Relaxed structures: GdTiGe

Biaxial strain was applied to GdTiGe in the (001) plane. Positive strain is tensile. The atoms and the rest of the lattice relaxed, so that the only stress is the imposed one.

GdTiGe (I4/mmm), spin-polarized, relaxed in PBEsol (VASP):
{"group": "I4/mmm", "cell": {"a": 4.002, "c": 15.472}, "sites": [["Gd", "4e", 0, 0, 0.3244], ["Ge", "4e", 0, 0, 0.1198], ["Ti", "4c", 0, 0.5, 0]]}

GdTiGe (I4/mmm), -1% biaxial strain in the (001) plane, spin-polarized, relaxed in PBEsol (VASP):
{"group": "I4/mmm", "cell": {"a": 3.962, "c": 15.573}, "sites": [["Gd", "4e", 0, 0, 0.3236], ["Ge", "4e", 0, 0, 0.1194], ["Ti", "4c", 0, 0.5, 0]]}

GdTiGe (I4/mmm), -2% biaxial strain in the (001) plane, spin-polarized, relaxed in PBEsol (VASP):
{"group": "I4/mmm", "cell": {"a": 3.922, "c": 15.683}, "sites": [["Gd", "4e", 0, 0, 0.3228], ["Ge", "4e", 0, 0, 0.1191], ["Ti", "4c", 0, 0.5, 0]]}

GdTiGe (I4/mmm), -3% biaxial strain in the (001) plane, spin-polarized, relaxed in PBEsol (VASP):
{"group": "I4/mmm", "cell": {"a": 3.882, "c": 15.812}, "sites": [["Gd", "4e", 0, 0, 0.322], ["Ge", "4e", 0, 0, 0.1186], ["Ti", "4c", 0, 0.5, 0]]}

GdTiGe (I4/mmm), -3% biaxial strain in the (001) plane, other dimensions held, spin-polarized, relaxed in PBEsol (VASP):
{"group": "I4/mmm", "cell": {"a": 3.882, "c": 15.473}, "sites": [["Gd", "4e", 0, 0, 0.3217], ["Ge", "4e", 0, 0, 0.1199], ["Ti", "4c", 0, 0.5, 0]]}
